Relaxed structures: La4RhIn

In La4RhIn, one In atom in 4 was replaced by Al, Cd or Hg. All runs used one cell of 24 atoms, in which the atoms and the lattice relaxed.

La4RhIn (C2/c), relaxed in PBEsol:
{"group": "C2/c", "cell": {"a": 8.83, "b": 14.117, "c": 6.071, "beta": 112.84}, "sites": [["In", "4e", 0, 0.3831, 0.75], ["La", "8f", 0.1149, 0.1873, 0.0718], ["La", "8f", 0.2268, 0.4243, 0.3572], ["Rh", "4e", 0, 0.0003, 0.75]]}

La4RhIn (C2/c), relaxed in HSE06:
{"group": "C2/c", "cell": {"a": 9.065, "b": 14.745, "c": 6.284, "beta": 115.11}, "sites": [["In", "4e", 0, 0.3791, 0.75], ["La", "8f", 0.1172, 0.1878, 0.077], ["La", "8f", 0.2324, 0.4333, 0.3505], ["Rh", "4e", 0, 0.0055, 0.25]]}

Al substituting for In in La4RhIn (C2/c), 1 in 4, relaxed in r2SCAN:
24
Lattice="9.0101 0 -0.1303 -1.9062 -7.2772 -5.6199 -1.9062 7.2772 -5.6199" pbc="T T T"
La -1.719 -0.989 -10.427
Rh 4.548 0.062 -9.949
Al 0.043 1.738 -9.884
La 1.805 -0.989 -9.341
La 2.998 2.736 -8.992
La 4.718 -2.728 -8.127
La 5.944 1.023 -7.722
Rh 3.235 -0.061 -7.123
In -1.265 -1.749 -7.03
La 0.523 1.036 -6.529
La 6.284 4.55 -6.151
La 1.759 -2.789 -6.081
La 3.427 2.728 -5.28
La -1.006 -4.541 -5.155
La 4.622 -1.022 -4.876
Rh 1.949 0.095 -4.264
In 6.454 1.733 -4.329
La -0.724 -1.022 -3.652
La 0.472 2.728 -3.247
La 2.14 -2.789 -2.447
La 3.376 1.036 -1.998
In 5.163 -1.749 -1.498
Rh 0.663 -0.061 -1.404
La 6.965 1.023 -0.935

Al substituting for In in La4RhIn (C2/c), 1 in 4, relaxed in PBEsol:
24
Lattice="8.8059 0 0.0686 -1.9866 -7.0357 -5.588 -1.9866 7.0357 -5.588" pbc="T T T"
Al -0.174 1.656 -9.753
Rh 4.229 0.001 -9.719
La 1.512 -1.027 -9.15
La 2.734 2.63 -8.784
La 4.443 -2.623 -7.945
La 5.691 1.066 -7.52
In -1.388 -1.666 -6.966
Rh 3.006 0.02 -6.957
La 0.324 1.075 -6.405
La 4.753 -5.969 -6.33
La 1.592 -2.678 -5.947
La 6.001 4.413 -5.905
La 3.248 2.62 -5.151
La -1.096 -4.406 -5.134
La 0.126 6.009 -4.768
La 4.456 -1.073 -4.739
Rh 1.812 0.023 -4.165
In 6.215 1.633 -4.131
La -0.832 -1.073 -3.592
La 0.376 2.62 -3.179
La 2.033 -2.678 -2.384
La 3.3 1.075 -1.925
In 5.013 -1.666 -1.364
Rh 0.619 0.02 -1.374

Al substituting for In in La4RhIn (C2/c), 1 in 4, relaxed in HSE06:
24
Lattice="9.0472 0 -0.1419 -1.907 -7.3437 -5.6374 -1.907 7.3437 -5.6374" pbc="T T T"
La -1.74 -0.953 -10.444
Rh 4.579 0.039 -9.99
Al 0.055 1.778 -9.919
La 1.851 -0.953 -9.393
La 3.009 2.754 -9.045
La 4.755 -2.74 -8.146
La 5.946 0.977 -7.74
Rh 3.258 -0.077 -7.153
In -1.267 -1.787 -7.047
La 0.555 1 -6.566
La 6.31 4.604 -6.196
La 1.753 -2.799 -6.111
La 3.451 2.744 -5.308
La -0.991 -4.59 -5.155
La 4.626 -0.972 -4.882
In 6.486 1.786 -4.352
Rh 1.962 0.103 -4.281
La -0.701 -0.972 -3.681
La 0.474 2.744 -3.254
La 2.172 -2.799 -2.452
La 3.37 1 -1.997
In 5.191 -1.787 -1.516
Rh 0.667 -0.077 -1.409
La 7.026 0.977 -0.964

Cd substituting for In in La4RhIn (C2/c), 1 in 4, relaxed in r2SCAN:
24
Lattice="9.022 0 -0.1063 -1.9235 -7.2858 -5.6547 -1.9235 7.2858 -5.6547" pbc="T T T"
La -1.789 -1.024 -10.494
Rh 4.528 0.066 -9.989
Cd 0.017 1.733 -9.936
La 1.823 -1.024 -9.377
La 3.03 2.755 -8.988
La 4.723 -2.749 -8.144
La 5.904 1.014 -7.737
In -1.27 -1.725 -7.084
Rh 3.224 -0.082 -7.134
La 0.533 1.034 -6.506
La 6.257 4.536 -6.179
La 1.739 -2.741 -6.124
La 3.431 2.752 -5.298
La -1.073 -4.531 -5.228
La 4.643 -1.033 -4.888
Rh 1.941 0.067 -4.281
In 6.452 1.733 -4.334
La -0.762 -1.033 -3.674
La 0.45 2.752 -3.264
La 2.142 -2.741 -2.438
La 3.348 1.034 -2.056
In 5.151 -1.725 -1.478
Rh 0.657 -0.082 -1.428
La 6.999 1.014 -0.931

Cd substituting for In in La4RhIn (C2/c), 1 in 4, relaxed in PBEsol:
24
Lattice="8.8293 0 0.089 -2.0045 -7.0263 -5.6223 -2.0045 7.0263 -5.6223" pbc="T T T"
Rh 4.218 -0.018 -9.761
Cd -0.197 1.642 -9.806
La 1.534 -1.06 -9.19
La 2.775 2.637 -8.781
La 4.464 -2.631 -7.959
La 5.662 1.073 -7.538
In -1.393 -1.625 -7.019
Rh 3.008 -0.019 -6.976
La 4.778 -5.953 -6.362
La 0.351 1.082 -6.382
La 1.566 -2.631 -5.991
La 5.976 4.396 -5.941
La -1.165 -4.39 -5.208
La 3.25 2.639 -5.171
La 0.076 5.966 -4.799
La 4.485 -1.079 -4.75
Rh 1.808 -0.032 -4.183
In 6.222 1.639 -4.139
La -0.87 -1.079 -3.617
La 0.366 2.639 -3.196
La 2.049 -2.631 -2.376
La 3.264 1.082 -1.984
Rh 0.608 -0.019 -1.391
In 5.008 -1.625 -1.348

Cd substituting for In in La4RhIn (C2/c), 1 in 4, relaxed in HSE06:
24
Lattice="9.0611 0 -0.1013 -1.9354 -7.351 -5.6841 -1.9354 7.351 -5.6841" pbc="T T T"
La -1.834 -0.998 -10.538
Rh 4.542 0.088 -10.036
Cd 0.011 1.765 -9.985
La 1.855 -0.998 -9.433
La 3.024 2.768 -9.039
La 4.735 -2.766 -8.172
La 5.902 0.962 -7.764
Rh 3.231 -0.062 -7.164
In -1.292 -1.772 -7.112
La 0.55 0.988 -6.545
La 1.718 -2.749 -6.16
La 6.283 4.585 -6.216
La 3.457 2.763 -5.322
La -1.067 -4.583 -5.247
La 4.636 -0.993 -4.906
In 6.477 1.773 -4.352
Rh 1.946 0.091 -4.301
La -0.743 -0.993 -3.696
La 0.436 2.763 -3.28
La 2.174 -2.749 -2.442
La 3.343 0.988 -2.057
In 5.185 -1.772 -1.49
Rh 0.662 -0.062 -1.438
La 7.052 0.962 -0.939

Hg substituting for In in La4RhIn (C2/c), 1 in 4, relaxed in r2SCAN:
24
Lattice="9.0162 0 -0.1454 -1.8978 -7.2821 -5.6336 -1.8978 7.2821 -5.6336" pbc="T T T"
La -1.724 -1.005 -10.446
Rh 4.568 0.068 -9.986
Hg 0.06 1.717 -9.913
La 1.844 -1.005 -9.38
La 3.039 2.749 -9.008
La 4.743 -2.741 -8.151
La 5.926 1.018 -7.735
Rh 3.244 -0.082 -7.139
In -1.247 -1.734 -7.047
La 0.552 1.034 -6.52
La 6.291 4.541 -6.188
La 1.765 -2.763 -6.112
La 3.44 2.748 -5.303
La -1.022 -4.533 -5.185
La 4.65 -1.027 -4.891
In 6.466 1.735 -4.352
Rh 1.958 0.086 -4.28
La -0.734 -1.027 -3.668
La 0.476 2.748 -3.256
La 2.151 -2.763 -2.448
La 3.363 1.034 -2.039
In 5.162 -1.734 -1.512
Rh 0.672 -0.082 -1.42
La 7.006 1.018 -0.97

Hg substituting for In in La4RhIn (C2/c), 1 in 4, relaxed in PBEsol:
24
Lattice="8.8155 0 0.0545 -1.9799 -7.0354 -5.6017 -1.9799 7.0354 -5.6017" pbc="T T T"
Rh 4.249 -0.014 -9.755
Hg -0.159 1.636 -9.783
La 1.55 -1.038 -9.183
La 2.785 2.638 -8.792
La 4.479 -2.629 -7.962
La 5.681 1.076 -7.538
In -1.368 -1.637 -6.987
Rh 3.024 -0.024 -6.976
La 4.797 -5.959 -6.371
La 0.367 1.082 -6.387
La 1.593 -2.657 -5.979
La 5.999 4.406 -5.946
La -1.123 -4.397 -5.171
La 3.253 2.64 -5.175
La 4.489 -1.073 -4.752
La 0.112 5.998 -4.781
Rh 1.821 -0.024 -4.181
In 6.229 1.644 -4.154
La -0.848 -1.073 -3.61
La 0.389 2.64 -3.187
La 2.049 -2.657 -2.383
La 3.275 1.082 -1.975
In 5.01 -1.637 -1.375
Rh 0.618 -0.024 -1.386

Hg substituting for In in La4RhIn (C2/c), 1 in 4, relaxed in HSE06:
24
Lattice="9.0561 0 -0.1441 -1.9073 -7.3472 -5.6595 -1.9073 7.3472 -5.6595" pbc="T T T"
La -1.76 -0.975 -10.483
Rh 4.586 0.077 -10.03
Hg 0.058 1.755 -9.958
La 1.877 -0.975 -9.433
La 3.037 2.763 -9.063
La 4.76 -2.754 -8.177
La 5.924 0.963 -7.758
Rh 3.255 -0.071 -7.169
In -1.264 -1.781 -7.073
La 0.569 0.992 -6.556
La 6.319 4.593 -6.224
La 1.748 -2.77 -6.146
La 3.465 2.759 -5.33
La -1.013 -4.584 -5.194
La 4.645 -0.987 -4.905
In 6.494 1.778 -4.371
Rh 1.966 0.112 -4.299
La -0.714 -0.987 -3.693
La 0.466 2.759 -3.268
La 2.183 -2.77 -2.452
La 3.362 0.992 -2.041
In 5.195 -1.781 -1.525
Rh 0.676 -0.071 -1.429
La 7.063 0.963 -0.983
